Relaxed structures: SnGe

In SnGe, a fraction x of the Ge atoms was replaced by Si. Every composition used one cell of 10 atoms with 5 of these sites, and the atoms and the lattice relaxed.

SnGe (Cm), relaxed in r2SCAN:
{"group": "Cm", "cell": {"a": 22.507, "b": 4.32, "c": 6.154, "beta": 105.65}, "sites": [["Ge", "2a", 0.1972, 0.5, 0.935], ["Ge", "2a", 0.2002, 0, 0.7204], ["Ge", "2a", 0.4064, 0, 0.8921], ["Ge", "2a", 0.4964, 0, 0.7341], ["Ge", "2a", 0.4992, 0.5, 0.5175], ["Sn", "2a", 0.0969, 0.5, 0.0829], ["Sn", "2a", 0.1002, 0, 0.3725], ["Sn", "2a", 0.2966, 0.5, 0.2819], ["Sn", "2a", 0.3003, 0, 0.5706], ["Sn", "2a", 0.4065, 0.5, 0.143]]}

SnGe (Cm), relaxed in PBEsol:
{"group": "Cm", "cell": {"a": 22.457, "b": 4.309, "c": 6.136, "beta": 105.63}, "sites": [["Ge", "2a", 0.1971, 0.5, 0.9345], ["Ge", "2a", 0.2002, 0, 0.7207], ["Ge", "2a", 0.4064, 0, 0.8923], ["Ge", "2a", 0.4964, 0, 0.7335], ["Ge", "2a", 0.4993, 0.5, 0.5179], ["Sn", "2a", 0.0967, 0.5, 0.0825], ["Sn", "2a", 0.1003, 0, 0.3727], ["Sn", "2a", 0.2966, 0.5, 0.2815], ["Sn", "2a", 0.3004, 0, 0.5709], ["Sn", "2a", 0.4066, 0.5, 0.1435]]}

Sn5SiGe4 (Cm), relaxed in r2SCAN:
{"group": "Cm", "cell": {"a": 22.413, "b": 4.293, "c": 6.132, "beta": 105.64}, "sites": [["Ge", "2a", 0.2001, 0, 0.728], ["Ge", "2a", 0.4064, 0, 0.8902], ["Ge", "2a", 0.4971, 0, 0.7347], ["Ge", "2a", 0.4992, 0.5, 0.5157], ["Si", "2a", 0.1974, 0.5, 0.9348], ["Sn", "2a", 0.0987, 0.5, 0.082], ["Sn", "2a", 0.101, 0, 0.3735], ["Sn", "2a", 0.2949, 0.5, 0.2781], ["Sn", "2a", 0.2995, 0, 0.5704], ["Sn", "2a", 0.4057, 0.5, 0.1425]]}

Sn5SiGe4 (Cm), relaxed in PBEsol:
{"group": "Cm", "cell": {"a": 22.358, "b": 4.281, "c": 6.114, "beta": 105.63}, "sites": [["Ge", "2a", 0.2002, 0, 0.7289], ["Ge", "2a", 0.4064, 0, 0.8902], ["Ge", "2a", 0.4972, 0, 0.7342], ["Ge", "2a", 0.4993, 0.5, 0.5159], ["Si", "2a", 0.1973, 0.5, 0.9343], ["Sn", "2a", 0.0986, 0.5, 0.0816], ["Sn", "2a", 0.1012, 0, 0.3738], ["Sn", "2a", 0.2947, 0.5, 0.2776], ["Sn", "2a", 0.2995, 0, 0.5708], ["Sn", "2a", 0.4057, 0.5, 0.1428]]}

Sn5Si3Ge2 (Cm), relaxed in PBEsol:
{"group": "Cm", "cell": {"a": 22.154, "b": 4.237, "c": 6.061, "beta": 105.57}, "sites": [["Ge", "2a", 0.2002, 0, 0.7291], ["Ge", "2a", 0.4951, 0, 0.7263], ["Si", "2a", 0.1972, 0.5, 0.9379], ["Si", "2a", 0.4074, 0, 0.8904], ["Si", "2a", 0.4984, 0.5, 0.5156], ["Sn", "2a", 0.0968, 0.5, 0.0794], ["Sn", "2a", 0.0993, 0, 0.3766], ["Sn", "2a", 0.2964, 0.5, 0.2785], ["Sn", "2a", 0.3013, 0, 0.5766], ["Sn", "2a", 0.4079, 0.5, 0.1395]]}

Sn5Si4Ge (Cm), relaxed in PBEsol:
{"group": "Cm", "cell": {"a": 22.065, "b": 4.211, "c": 6.038, "beta": 105.55}, "sites": [["Ge", "2a", 0.4951, 0, 0.7279], ["Si", "2a", 0.1973, 0.5, 0.93], ["Si", "2a", 0.2001, 0, 0.7296], ["Si", "2a", 0.4065, 0, 0.8894], ["Si", "2a", 0.4992, 0.5, 0.5165], ["Sn", "2a", 0.0976, 0.5, 0.0797], ["Sn", "2a", 0.1011, 0, 0.3808], ["Sn", "2a", 0.2957, 0.5, 0.2772], ["Sn", "2a", 0.2995, 0, 0.5776], ["Sn", "2a", 0.408, 0.5, 0.1415]]}

SnSi (Cm), relaxed in r2SCAN:
{"group": "Cm", "cell": {"a": 22.039, "b": 4.2, "c": 6.036, "beta": 105.5}, "sites": [["Si", "2a", 0.1967, 0.5, 0.9297], ["Si", "2a", 0.2001, 0, 0.7268], ["Si", "2a", 0.4083, 0, 0.8887], ["Si", "2a", 0.495, 0, 0.7293], ["Si", "2a", 0.4988, 0.5, 0.5237], ["Sn", "2a", 0.096, 0.5, 0.0764], ["Sn", "2a", 0.1002, 0, 0.3797], ["Sn", "2a", 0.2957, 0.5, 0.2759], ["Sn", "2a", 0.3004, 0, 0.5775], ["Sn", "2a", 0.4087, 0.5, 0.1424]]}

SnSi (Cm), relaxed in PBEsol:
{"group": "Cm", "cell": {"a": 21.962, "b": 4.185, "c": 6.011, "beta": 105.46}, "sites": [["Si", "2a", 0.1965, 0.5, 0.9289], ["Si", "2a", 0.2001, 0, 0.7275], ["Si", "2a", 0.4084, 0, 0.8887], ["Si", "2a", 0.495, 0, 0.7282], ["Si", "2a", 0.4989, 0.5, 0.5247], ["Sn", "2a", 0.0956, 0.5, 0.0755], ["Sn", "2a", 0.1003, 0, 0.3804], ["Sn", "2a", 0.2956, 0.5, 0.2746], ["Sn", "2a", 0.3005, 0, 0.5786], ["Sn", "2a", 0.409, 0.5, 0.1429]]}
